Magnetic moments of FeNi2F9 (P-3m1)

The starting structure is that of FeF3 (P321), with the Fe on one of its sites replaced by Ni.

VASP relaxed the atoms and the lattice in PBE+U, with PBE PAW potentials (F, Fe_pv, Ni_pv), a 520 eV cutoff, Gaussian smearing of 0.05 eV, U = 5.3 eV on Fe d, U = 6.2 eV on Ni d and 5×5×2 k-points along the computed cell's own vectors. r2SCAN was run once at that geometry, with no U, from the same starting spins. The spins are collinear and spin–orbit coupling is left out, so no moment has an orbital part. An atom's moment is the part within a sphere round it, so the atoms' moments needn't add up to the cell's. In a test, such moments on V to Ni lay typically 0.2 to 0.4 μB from measured ordered moments. In a test, a search of spin orders like the one below ended with antiparallel spins for three in four known antiferromagnets, and with parallel ones for seven in eight ferromagnets.

Computing times, on virtual CPUs of a shared Intel Xeon server
Method | k-points | Work | Runs | Total CPU time
PBE+U (VASP) | 5×5×2 | 1 cell of 24 atoms, relaxed | 19 | 16 h
r2SCAN (VASP) | 5×5×2 | 1 cell of 24 atoms, fixed geometry | 1 | 86 min
A total includes any relaxation, mostly from another method's geometry, and further runs for band edges, spin states, other properties or references, whose cells and meshes can differ.

A machine-learned potential finds that the relaxed structure, once disturbed, distorts and gains about 14 meV per atom or more. The PBE+U formation energy is against the pure elements, each relaxed by the same method but with no U on Fe or Ni. It includes the fitted corrections of Wang et al. (2021) that the Materials Project uses: −0.462 eV for each F, −2.256 eV for each Fe and −2.541 eV for each Ni. In a test on known compounds, such values lay typically 0.05 eV per atom from measured enthalpies, and over 0.18 in one case of ten. It doesn't show whether the crystal is stable against other compounds.

The crystal is trigonal (P-3m1). Its 24-atom cell in JSON:
{"lattice_angstrom": [[5.42, 0.0, 0.0], [-2.71, 4.6939, 0.0], [0.0, 0.0, 13.1776]], "species": ["F", "F", "F", "F", "F", "F", "F", "F", "F", "F", "F", "F", "F", "F", "F", "F", "F", "F", "Fe", "Fe", "Ni", "Ni", "Ni", "Ni"], "fractional": [[0.6636, 0.8318, 0.4152], [0.1682, 0.8318, 0.4152], [0.1682, 0.3364, 0.4152], [0.5, 0.5, 0.25], [0.5, 0.0, 0.25], [0.0, 0.5, 0.25], [0.8318, 0.6636, 0.0848], [0.3364, 0.1682, 0.0848], [0.8318, 0.1682, 0.0848], [0.6636, 0.8318, 0.9152], [0.1682, 0.8318, 0.9152], [0.1682, 0.3364, 0.9152], [0.5, 0.5, 0.75], [0.5, 0.0, 0.75], [0.0, 0.5, 0.75], [0.8318, 0.6636, 0.5848], [0.3364, 0.1682, 0.5848], [0.8318, 0.1682, 0.5848], [0.0, 0.0, 0.0], [0.0, 0.0, 0.5], [0.6667, 0.3333, 0.1682], [0.3333, 0.6667, 0.3318], [0.6667, 0.3333, 0.6682], [0.3333, 0.6667, 0.8318]]}

Spin moments in μB, in the same order of atoms:
PBE+U: 0.02 0.02 0.02 0.00 0.00 0.00 −0.02 −0.02 −0.02 −0.02 −0.02 −0.02 0.00 0.00 0.00 0.02 0.02 0.02 4.37 −4.37 −2.32 2.32 2.32 −2.32
r2SCAN: −0.08 −0.08 −0.08 0.00 0.00 0.00 0.08 0.08 0.08 0.08 0.08 0.08 0.00 0.00 0.00 −0.08 −0.08 −0.08 4.12 −4.12 −0.79 0.79 0.79 −0.79

Net spin moment of the 24-atom cell: PBE+U gives 0.00 μB, r2SCAN gives 0.00 μB
Formation energy: PBE+U gives −2.140 eV/atom
Volume: PBE+U gives 13.97 Å³ per atom

In PBE+U the state given has antiparallel spins that cancel, and a gap at the computed k-points. Its spins started with sizes of 5 μB on Fe and 1 μB on Ni. The cell was doubled to hold this order. The crystal was first relaxed from a start with parallel spins, and two other patterns of signs were then tried at that geometry. The lower lay 175 meV per atom of Fe or Ni below the first state, so it was relaxed in its turn and is the one given. The first had parallel spins, with a net moment of 14.01 μB for this cell. An order that wasn't tried may lie lower. The same was done from high starting moments on Ni, which ended 49 meV per atom higher, with up to 1.5 μB on Ni. The relaxation kept the symmetry of the atoms and their starting spins. Any distortions of under 0.02 Å were then averaged out. The crystal started in the space group P321 and ended in P-3m1. That change may belong to this one state at 0 K, and need not be seen in a sample. r2SCAN reached another spin state than PBE+U did.